Computed properties of Na3Nb2BiO9 (P-3m1)

This crystal was built from K3Nb2BiO9 (P-3m1) by replacing K by Na.

We optimised the atoms and lattice with plane-wave HSE06 in our DFT code, keeping the symmetry. For comparison we relaxed it with r2SCAN (our DFT code) and the machine-learned potential MACE-MPA-0.

Computing times, on virtual CPUs of a shared AMD EPYC server
Method | k-points | One run
HSE06 (our DFT code) | 6×6×4 | 46 s on 4 CPUs
r2SCAN (our DFT code) | 6×6×4 | 38 s on 1 CPU
LAK (VASP) | 6×6×4 | not given
B3PW91 (VASP) | 3×3×2 | not given
HSE06+BSE (VASP) | 5×5×4 | not given
MACE-MPA-0 | n/a | under 1 s on 1 CPU
One run is the wall time to compute the 15-atom cell from scratch, at fixed geometry with those k-points, plus any analysis of its bands, orbitals and charges, which differs between methods. The time of a method with +BSE in its name includes its semilocal bands and screening, but not the run whose gap it borrows.

A machine-learned potential finds that this structure, once disturbed, distorts and gains at least 35 meV per atom. Spin-orbit coupling is left out of the properties listed below, though the crystal holds Bi.

The crystal is trigonal (P-3m1). Its primitive cell in POSCAR format:
Na3Nb2BiO9
1.0
5.625 0 0
-2.8125 4.8714 0
0 0 6.9112
O Na Nb Bi
9 3 2 1
Direct
0.5 0 0
0 0.5 0
0.5 0.5 0
0.1698 0.8302 0.674
0.8302 0.1698 0.326
0.1698 0.3396 0.674
0.8302 0.6604 0.326
0.6604 0.8302 0.674
0.3396 0.1698 0.326
0 0 0
0.3333 0.6667 0.3223
0.6667 0.3333 0.6777
0.3333 0.6667 0.837
0.6667 0.3333 0.163
0 0 0.5

At 0 K, PBEsol in our DFT code finds it unstable, with imaginary vibration at the zone centre (down to 108i cm⁻¹).

Property | HSE06 | r2SCAN | MACE-MPA-0
Band gap (eV) | 3.27 | 2.10 | n/a
Formation energy (eV/atom) | −2.025 | −2.182 | −2.084
Volume per atom (Å³) | 12.63 | 12.80 | 13.51
Harmonic-mean electron mass (m_e) | n/a | 0.367 | n/a
Highest TO phonon at Γ (cm⁻¹) | n/a | n/a | 853

In HSE06 the gap is indirect. Local-orbital optB88-vdW in the program SIESTA disagrees on the band gap, giving 0.79 eV. Excitons were added by the Bethe-Salpeter equation (HSE06+BSE, in VASP), on r2SCAN bands moved rigidly to the gap of HSE06. In tests, such excitons' binding energies lay 10 to 90% above those of published calculations. The ions are held still. In a polar crystal their screening weakens the real binding, at times severalfold if it is well under 1 eV. The equation's k-mesh and limited bands can put its refractive index 5% off, or 10% near the absorption edge. HSE06's gap is often 1 to 3 eV too narrow in a wide-gap crystal, and about 1 eV in a thin film, which puts the excitons too low by as much, and an index up to 15% too high. In HSE06+BSE, the lowest direct exciton's binding energy is 0.46 eV and the mean refractive index at 589 nm is 2.34. The binding energy counts from the smallest direct gap, and that exciton is dark or weak.